Crystal record: LaAg4In (F-43m)

This crystal was derived from LaCu4In (F-43m) by replacing Cu by Ag.

How was it computed?
r2SCAN: meta-GGA DFT, gave the structure
HSE06: hybrid DFT, relaxed for itself
PBEsol: plane-wave DFT, relaxed for itself

Computing times, on virtual CPUs of a shared Intel Xeon server
Method | k-points | One run
r2SCAN | 9×9×9 | 5.8 min on 1 CPU
PBEsol | 9×9×9 | 1.7 min on 1 CPU
r2SCAN (second run) | 9×9×9 | 1.7 min on 1 CPU
HSE06 | 9×9×9 | 2.5 min on 12 CPUs
One run is the wall time to compute the 6-atom cell from scratch, at fixed geometry with those k-points, plus any analysis of its bands, orbitals and charges, which differs between methods.

Where are the atoms?
The crystal is cubic (F-43m). Its primitive cell in JSON:
{"lattice_angstrom": [[-2.8195, -2.8195, 3.9874], [0.0, -5.639, 0.0], [2.8195, -2.8195, 3.9874]], "species": ["Ag", "Ag", "Ag", "Ag", "In", "La"], "fractional": [[0.3754, 0.8737, 0.3754], [0.3754, 0.3754, 0.8737], [0.3754, 0.3754, 0.3754], [0.8737, 0.3754, 0.3754], [0.75, 0.75, 0.75], [0.0, 0.0, 0.0]]}

What does the calculation predict?
Band gap (eV): r2SCAN gives 0.28, HSE06 gives 0.26, PBEsol gives 0.13
Formation energy (eV/atom): r2SCAN gives −0.291, HSE06 gives −0.310, PBEsol gives −0.286
Volume per atom (Å³): r2SCAN gives 21.13, HSE06 gives 21.41, PBEsol gives 20.38
Bulk modulus (GPa): HSE06 gives 77, PBEsol gives 92
Shear modulus (GPa): HSE06 gives 35, PBEsol gives 37
Debye temperature from elasticity (K): HSE06 gives 238, PBEsol gives 244

What is known of its stability?
At 0 K, r2SCAN finds no imaginary vibration at the zone centre.